SnCdGe2N4 (Cm)

SnCdGe2N4 was built from SnZnGe2N4 (Cm; itself made from SnGeN2 by substitution) by replacing Zn by Cd.

How was it computed?
We optimised the atoms and lattice with plane-wave PBEsol in VASP, keeping the symmetry. We then ran the hybrid HSE06 (PySCF) on the result. For comparison we relaxed it with the machine-learned potential PET-MAD-S 1.6.

Computing times, on virtual CPUs of a shared server
Method | k-points | One run
PBEsol (VASP) | 6×6×6 | not given
HSE06 (PySCF) | 3×3×3 | 2.4 h on 1 CPU
PET-MAD-S 1.6 | n/a | under 1 s on 1 CPU
One run is the wall time to compute the 8-atom cell from scratch, at fixed geometry with those k-points, plus any analysis of its bands, orbitals and charges, which differs between methods.

A machine-learned potential finds that this structure, once disturbed, distorts and gains at least 20 meV per atom. The HSE06 k-mesh misses a band edge, which was reached by a step of 0.22 eV along the PBEsol bands.

What does the calculation predict?
Band gap (eV): PBEsol gives 0.21, HSE06 gives 0.72
Formation energy (eV/atom): PBEsol gives 0.072, PET-MAD-S 1.6 gives 0.090
Volume per atom (Å³): PBEsol gives 13.49, PET-MAD-S 1.6 gives 13.58

In GPAW, PBEsol gives a formation energy of 0.116 eV/atom.

What is known of its stability?
At 0 K, PET-MAD-S 1.6 finds it unstable, with imaginary vibration at the zone centre (down to 81i cm⁻¹). In PBEsol it is unstable against its elements.

Where are the atoms?
data_SnCdGe2N4
_symmetry_space_group_name_H-M 'Cm'
_symmetry_Int_Tables_number 8
_cell_length_a 8.846
_cell_length_b 5.665
_cell_length_c 5.163
_cell_angle_alpha 90
_cell_angle_beta 123.46
_cell_angle_gamma 90
loop_
_atom_site_label
_atom_site_fract_x
_atom_site_fract_y
_atom_site_fract_z
N1 0.3888 0 0.0388
N2 0.6074 0 0.7539
N3 0.2595 0.2614 0.4069
Cd1 0.1195 0 0.575
Ge1 0.3794 0 0.3817
Ge2 0.6188 0 0.1191
Sn1 0.8671 0 0.8177